Fe4CoPt5 (P4/mmm)

The starting structure is that of FePt (P4/mmm), with 1/5 of the Fe replaced by Co in one ordered arrangement.

How was it computed?
Structure relaxed by PBEsol in a DFT program. Relaxed separately: the machine-learned potential PET-OMat-S.

Computing times, on virtual CPUs of a shared Intel Xeon (Granite Rapids) server
Method | k-points | One run
PBEsol | 11×11×2 | 2.9 min on 2 CPUs
PET-OMat-S | n/a | under 1 s on 1 CPU
One run is the wall time to compute the 10-atom cell from scratch, at fixed geometry with those k-points, plus any analysis of its bands, orbitals and charges, which differs between methods.

The density of states is a broadened average over interpolated bands, and can be 20% or more from the value at the Fermi level itself. Bulk Fe4CoPt5 was computed with parallel spins. At its relaxed geometry under PBEsol, the lower of two antiparallel starts ends within 15 meV per magnetic atom, so the true order is left open. The k-mesh alone can make changes of about 3% in the density of states, so its trend here is hardly resolved.

Where are the atoms?
The crystal is tetragonal (P4/mmm). Its primitive cell in extended XYZ format, in Å:
10
Lattice="2.6755 0 0 0 0 -2.6755 0 18.6249 0" pbc="T T T"
Fe 0 14.918 0
Fe 0 3.707 0
Fe 0 7.443 0
Fe 0 11.182 0
Co 0 0 0
Pt 1.338 16.796 -1.338
Pt 1.338 1.829 -1.338
Pt 1.338 5.573 -1.338
Pt 1.338 9.312 -1.338
Pt 1.338 13.052 -1.338

What is known of its stability?
At 0 K, PET-OMat-S finds no imaginary vibration at the zone centre.

What does the calculation predict?
Property | PBEsol | PET-OMat-S
Formation energy (eV/atom) | −0.175 | −0.204
Spin moment per atom (μB) | 1.51 | n/a
Volume per atom (Å³) | 13.33 | 13.02
Bulk modulus (GPa) | n/a | 193
Density of states at E_F (states/eV per atom) | 0.74 | n/a

It has no band gap in PBEsol, and the states at the Fermi level are mainly Fe d, Co d and Pt d.